Relaxed structures: SbPbBiO6

One point defect at a time was put into SbPbBiO6: O vacancy; Sb interstitial. The perfect cell has 27 atoms. Its lattice was held, and the atoms relaxed.

SbPbBiO6 (P312), relaxed in PBE (VASP):
{"group": "P312", "cell": {"a": 5.537, "c": 5.417}, "sites": [["Bi", "1b", 0, 0, 0.5], ["O", "6l", 0.3487, 0.049, 0.2877], ["Pb", "1c", "1/3", "2/3", 0], ["Sb", "1f", "2/3", "1/3", 0.5]]}

A neutral O vacancy in SbPbBiO6 (P312), 27-atom cell, relaxed in r2SCAN (VASP):
26
Lattice="5.4731 0 5.3446 -2.7365 4.7398 5.3446 -2.7365 -4.7398 5.3446" pbc="T T T"
Bi 0.046 -0.066 2.624
O 1.262 1.362 3.626
O 0.822 -1.637 3.775
O -1.707 0.17 3.776
O -1.875 2.946 3.871
O -1.572 -3.131 4.071
Pb 0.162 3.062 5.344
O -0.846 -1.423 6.65
O 4.436 1.337 6.827
O 1.785 0.224 6.886
O -1.183 1.448 6.927
O -3.46 3.026 6.939
Sb -0.154 -2.972 7.548
Bi -0.006 0.113 7.998
Sb 2.821 1.572 8.027
Sb -2.807 1.564 8.164
O 0.614 -1.711 8.885
O -1.727 0.225 9.215
O 1.18 1.333 9.225
Pb 2.575 -1.385 10.64
Pb -0.026 3.012 10.841
O -3.68 0.165 12.061
O -1.174 1.454 12.091
O -0.657 -1.688 12.343
O 1.588 0.252 12.512
Bi -0.119 -0.007 13.77

A neutral O vacancy in SbPbBiO6 (P312), 27-atom cell, relaxed in PBE (VASP):
26
Lattice="5.5365 0 5.4169 -2.7683 4.7948 5.4169 -2.7683 -4.7948 5.4169" pbc="T T T"
Bi 0.04 -0.063 2.664
O 1.26 1.385 3.706
O 0.828 -1.651 3.827
O -1.737 0.166 3.827
O -1.888 2.971 3.909
O -1.593 -3.18 4.103
O -0.853 -1.44 6.755
O 4.481 1.343 6.91
O 1.804 0.211 6.977
O -1.18 1.473 7.013
O -3.493 3.069 7.017
Sb -0.165 -2.996 7.69
Bi -0.005 0.122 8.114
Sb 2.851 1.585 8.127
Sb -2.834 1.588 8.258
O 0.613 -1.72 9.04
O -1.748 0.238 9.34
O 1.189 1.365 9.342
Pb -2.617 -1.68 10.837
Pb 2.643 -1.43 10.767
Pb -0.053 3.036 11.019
O -3.723 0.182 12.247
O -1.202 1.469 12.287
O -0.664 -1.721 12.484
O 1.628 0.257 12.646
Bi -0.095 -0.022 13.915

A neutral Sb interstitial in SbPbBiO6 (P312), 27-atom cell, spin-polarized, relaxed in r2SCAN (VASP) (doubtful: the result may have an error that comes from the set-up or the analysis):
{"group": "R3", "cell": {"a": 9.48, "c": 16.034}, "sites": [["Bi", "9b", 0.0078, 0.3393, 0.511], ["O", "9b", 0.0375, 0.8669, 0.2395], ["O", "9b", 0.0608, 0.8598, 0.5556], ["O", "9b", 0.0869, 0.8918, 0.8996], ["O", "9b", 0.1771, 0.0587, 0.4063], ["O", "9b", 0.1855, 0.4748, 0.751], ["O", "9b", 0.196, 0.0622, 0.7568], ["Pb", "9b", 0.0336, 0.6979, 0.6714], ["Sb", "3a", 0, 0, 0.145], ["Sb", "3a", 0, 0, 0.3228], ["Sb", "3a", 0, 0, 0.4993], ["Sb", "3a", 0, 0, 0.826]]}

A neutral Sb interstitial in SbPbBiO6 (P312), 27-atom cell, spin-polarized, relaxed in PBE (VASP) (doubtful: the result may have an error that comes from the set-up or the analysis):
{"group": "R3", "cell": {"a": 9.59, "c": 16.251}, "sites": [["Bi", "9b", 0.0093, 0.3392, 0.5068], ["O", "9b", 0.059, 0.8822, 0.2409], ["O", "9b", 0.0675, 0.8662, 0.5573], ["O", "9b", 0.0945, 0.8982, 0.8999], ["O", "9b", 0.1797, 0.0699, 0.4069], ["O", "9b", 0.1957, 0.0694, 0.7555], ["O", "9b", 0.1964, 0.0607, 0.0857], ["Pb", "9b", 0.0014, 0.6367, 0.3369], ["Sb", "3a", 0, 0, 0.1461], ["Sb", "3a", 0, 0, 0.3237], ["Sb", "3a", 0, 0, 0.5005], ["Sb", "3a", 0, 0, 0.8267]]}
